Relaxed structures: TaS2

One point defect at a time was put into a sheet of TaS2: S vacancy; Ta vacancy. The perfect cell has 36 atoms. Its lattice was held, and the atoms relaxed.

A sheet of TaS2, relaxed in LDA (VASP):
36
Lattice="9.9232 5.7291 0 -9.9232 5.7291 0 0 0 16.0904" pbc="T T F"
S -1.654 0.955 6.515
S 1.654 0.955 6.515
S -6.615 3.819 6.515
S -3.308 3.819 6.515
S 0 3.819 6.515
S 3.308 3.819 6.515
S 6.615 3.819 6.515
S -4.962 6.684 6.515
S -1.654 6.684 6.515
S 1.654 6.684 6.515
S 4.962 6.684 6.515
S 0 9.549 6.515
Ta 0 0 8.045
Ta -4.962 2.865 8.045
Ta -1.654 2.865 8.045
Ta 1.654 2.865 8.045
Ta 4.962 2.865 8.045
Ta -6.615 5.729 8.045
Ta -3.308 5.729 8.045
Ta 0 5.729 8.045
Ta 3.308 5.729 8.045
Ta 6.615 5.729 8.045
Ta -1.654 8.594 8.045
Ta 1.654 8.594 8.045
S -3.308 1.91 9.574
S 0 1.91 9.574
S 3.308 1.91 9.574
S -8.269 4.774 9.574
S -4.962 4.774 9.574
S -1.654 4.774 9.574
S 1.654 4.774 9.574
S 4.962 4.774 9.574
S 8.269 4.774 9.574
S -3.308 7.639 9.574
S 0 7.639 9.574
S 3.308 7.639 9.574

A neutral S vacancy in a sheet of TaS2, 36-atom cell, relaxed in LDA (VASP):
35
Lattice="9.9232 5.7291 0 -9.9232 5.7291 0 0 0 16.0904" pbc="T T F"
S -3.543 3.955 6.49
S 3.543 3.955 6.49
S -4.973 6.699 6.457
S -1.661 6.667 6.457
S 1.661 6.667 6.457
S 4.973 6.699 6.457
S 0 9.277 6.49
S -3.289 9.551 6.457
S 3.289 9.551 6.457
S -1.597 0.988 6.703
S 1.597 0.988 6.703
S 0 3.753 6.703
Ta -2.005 3.068 7.877
Ta 2.005 3.068 7.877
Ta 0 11.052 7.877
Ta -6.479 5.65 8.045
Ta 6.479 5.65 8.045
Ta 0 5.887 8.045
Ta -3.288 5.929 8.085
Ta 3.288 5.929 8.085
Ta -4.798 8.477 8.085
Ta -1.837 8.511 8.085
Ta 1.837 8.511 8.085
Ta 4.798 8.477 8.085
S -3.281 1.904 9.526
S 3.281 1.904 9.526
S -8.278 4.801 9.526
S -1.635 4.754 9.526
S 1.635 4.754 9.526
S 8.278 4.801 9.526
S -4.917 4.749 9.557
S 4.917 4.749 9.557
S 0 7.69 9.557
S -3.308 7.639 9.804
S 3.308 7.639 9.804

A neutral Ta vacancy in a sheet of TaS2, 36-atom cell, relaxed in LDA (VASP):
35
Lattice="9.9232 5.7291 0 -9.9232 5.7291 0 0 0 16.0904" pbc="T T F"
S -1.649 0.952 6.546
S 1.649 0.952 6.546
S -6.626 3.825 6.519
S -3.305 3.82 6.545
S 0 3.808 6.519
S 3.305 3.82 6.545
S 6.626 3.825 6.519
S -4.962 6.681 6.545
S -1.656 6.686 6.545
S 1.656 6.686 6.545
S 4.962 6.681 6.545
S 0 9.554 6.546
Ta -1.598 2.768 8.045
Ta 1.598 2.768 8.045
Ta -4.962 2.865 8.045
Ta 4.962 2.865 8.045
Ta -6.727 5.729 8.045
Ta -3.308 5.729 8.045
Ta 0 5.729 8.045
Ta 3.308 5.729 8.045
Ta 6.727 5.729 8.045
Ta -1.598 8.69 8.045
Ta 1.598 8.69 8.045
S 0 1.904 9.544
S -8.274 4.777 9.544
S -4.962 4.777 9.545
S -1.656 4.772 9.545
S 1.656 4.772 9.545
S 4.962 4.777 9.545
S 8.274 4.777 9.544
S -3.305 7.638 9.545
S 3.305 7.638 9.545
S -3.298 1.904 9.57
S 3.298 1.904 9.57
S 0 7.651 9.57
